Crystal record: Rh2PtTi2Al2 (P21/m)

Rh2PtTi2Al2 was built from Co2NiAl4 (R-3m) by replacing Ni by Pt, then replacing Co by Rh, then making a 2 + 2 superlattice of Al and Ti (100) planes (on the ordered crystal's own axes).

r2SCAN: meta-GGA DFT (our DFT code), gave the structure
HSE06: hybrid DFT (our DFT code), relaxed for itself
PBEsol: plane-wave DFT (our DFT code), relaxed for itself
HISS+SOC: hybrid DFT (our DFT code), at the r2SCAN geometry

Computing times, on virtual CPUs of a shared AMD EPYC server
Method | k-points | One run
r2SCAN (our DFT code) | 6×4×4 | 1.7 min on 1 CPU
r2SCAN (VASP) | 6×4×4 | not given
PBEsol (our DFT code) | 6×4×4 | 60 s on 1 CPU
MS2 (VASP) | 6×4×4 | not given
r2SCAN-L (VASP) | 6×4×4 | not given
HSE06 (our DFT code) | 6×4×4 | 2.3 min on 4 CPUs
HISS+SOC (our DFT code) | 6×4×4 | 5.6 min on 16 CPUs
One run is the wall time to compute the 14-atom cell from scratch, at fixed geometry with those k-points, plus any analysis of its bands, orbitals and charges, which differs between methods.

HISS is a doubly range-separated hybrid on PBE, with exact exchange only at middle range.

data_Rh2PtTi2Al2
_symmetry_space_group_name_H-M 'P21/m'
_symmetry_Int_Tables_number 11
_cell_length_a 7.276
_cell_length_b 4.261
_cell_length_c 7.464
_cell_angle_alpha 90
_cell_angle_beta 109.67
_cell_angle_gamma 90
loop_
_atom_site_label
_atom_site_fract_x
_atom_site_fract_y
_atom_site_fract_z
Ti1 0.6042 0.25 0.1387
Al1 0.3888 0.25 0.4017
Ti2 0.1609 0.75 0.1401
Al2 0.138 0.25 0.6291
Rh1 0.2426 0.25 0.9905
Rh2 0.2404 0.75 0.5004
Pt1 0.0004 0.25 0.2441

At 0 K, PBEsol finds no imaginary vibration at the zone centre.

Band gap (eV): r2SCAN gives 0.16, HSE06 gives 0.34, PBEsol gives 0.03, HISS+SOC gives 0.38
Formation energy (eV/atom): r2SCAN gives −0.889, HSE06 gives −1.014, PBEsol gives −0.804
Volume per atom (Å³): r2SCAN gives 15.57, HSE06 gives 15.40, PBEsol gives 15.36
Bulk modulus (GPa): PBEsol gives 177
Harmonic-mean electron mass (m_e): HSE06 gives 2.498, HISS+SOC gives 2.183
Harmonic-mean hole mass (m_e): HSE06 gives 1.44, HISS+SOC gives 0.97
Shear modulus (GPa): PBEsol gives 78